IrCoNiCu (Pmm2)

The starting structure is that of CoPt (P4/mmm), with Pt replaced by equal parts of Ir and Cu and half of the Co replaced by Ni in one ordered arrangement.

Structure relaxed by PBE in the program Quantum ESPRESSO. Relaxed separately: the machine-learned potential PET-OMat-S.

Computing times, on virtual CPUs of a shared server
Method | k-points | One run
PBE (Quantum ESPRESSO) | 14×10×7 | 3.2 min on 8 CPUs
PET-OMat-S | n/a | under 1 s on 1 CPU
One run is the wall time to compute the 4-atom cell from scratch, at fixed geometry with those k-points, plus any analysis of its bands, orbitals and charges, which differs between methods.

The density of states is a broadened average over interpolated bands, and can be 20% or more from the value at the Fermi level itself. The Fermi velocity is from interpolated bands, which at times puts it 10 to 20% too low. Bulk IrCoNiCu was computed with parallel spins. At its relaxed geometry under PBE, one antiparallel start ends within 15 meV per magnetic atom, so the true order is left open.

{"space_group": "Pmm2 (No. 25)", "abc_angstrom": [2.622, 3.603, 5.148], "angles": [90, 90, 90], "sites": [["Co", "1a", 0, 0, 0.9964], ["Ni", "1a", 0, 0, 0.4929], ["Cu", "1d", 0.5, 0.5, 0.2542], ["Ir", "1d", 0.5, 0.5, 0.7564]]}

Property | PBE | PET-OMat-S
Formation energy (eV/atom) | 0.073 | 0.063
Spin moment per atom (μB) | 0.57 | n/a
Volume per atom (Å³) | 12.16 | 12.03
Bulk modulus (GPa) | n/a | 188
Density of states at E_F (states/eV per atom) | 1.18 | n/a
Mean Fermi velocity (10⁵ m/s) | 2.6 | n/a

It has no band gap in PBE, and the states at the Fermi level are mainly Co d, Ni d and Ir d. In VASP, PBE gives a spin moment per atom of 0.51 μB.

At 0 K, PET-OMat-S finds no imaginary vibration in a supercell of 64 atoms. In PBE it is unstable against its elements.